Crystal record: YCu3Ga2 (P63/mmc)

The starting structure is a calculated one from the Alexandria database (agm003435404).

r2SCAN: meta-GGA DFT (our DFT code), gave the structure
HSE06: hybrid DFT (our DFT code), at the r2SCAN geometry
PBEsol: plane-wave DFT (our DFT code), relaxed for itself
PET-OMAD-S: machine-learned potential, relaxed for itself

Computing times, on virtual CPUs of a shared AMD EPYC server
Method | k-points | One run
r2SCAN (our DFT code) | 10×10×3 | 52 s on 1 CPU
r2SCAN (GPAW) | 10×10×3 | not given
PBEsol (our DFT code) | 10×10×3 | 32 s on 1 CPU
r2SCAN+rVV10 (our DFT code) | 10×10×3 | 46 s on 1 CPU
HSE06 (our DFT code) | 10×10×3 | 38 s on 12 CPUs
HISS (our DFT code) | 10×10×3 | 54 s on 12 CPUs
PET-OMAD-S | n/a | under 1 s on 1 CPU
One run is the wall time to compute the 12-atom cell from scratch, at fixed geometry with those k-points, plus any analysis of its bands, orbitals and charges, which differs between methods.

HSE06 tends to make a metal's bands too wide and its moments too large, so a GGA is often nearer to measurement. The density of states is a broadened average over interpolated bands, and can be 20% or more from the value at the Fermi level itself.

Property | Method and value
Formation energy (eV/atom) | r2SCAN gives −0.375, PBEsol gives −0.361, PET-OMAD-S gives −0.371
Volume per atom (Å³) | r2SCAN gives 16.04, PBEsol gives 15.69, PET-OMAD-S gives 15.64
Bulk modulus (GPa) | PBEsol gives 107, PET-OMAD-S gives 96
Density of states within 0.4 eV of E_F (states/eV per atom) | r2SCAN gives 0.40, HSE06 gives 0.35, PBEsol gives 0.44
Shear modulus (GPa) | PBEsol gives 41, PET-OMAD-S gives 35
Debye temperature from elasticity (K) | PBEsol gives 315, PET-OMAD-S gives 292

It has no band gap in r2SCAN. It has none in HSE06 or HISS either.

At 0 K, PBEsol finds no imaginary vibration at the zone centre.

The crystal is hexagonal (P63/mmc). Its primitive cell in POSCAR format:
YCu3Ga2
1.0
4.0964 0 0
-2.0482 3.5476 0
0 0 13.2406
Cu Ga Y
6 4 2
Direct
0 0 0
0 0 0.5
0.3333 0.6667 0.0824
0.6667 0.3333 0.9176
0.6667 0.3333 0.5824
0.3333 0.6667 0.4176
0.3333 0.6667 0.607
0.6667 0.3333 0.393
0.6667 0.3333 0.107
0.3333 0.6667 0.893
0 0 0.25
0 0 0.75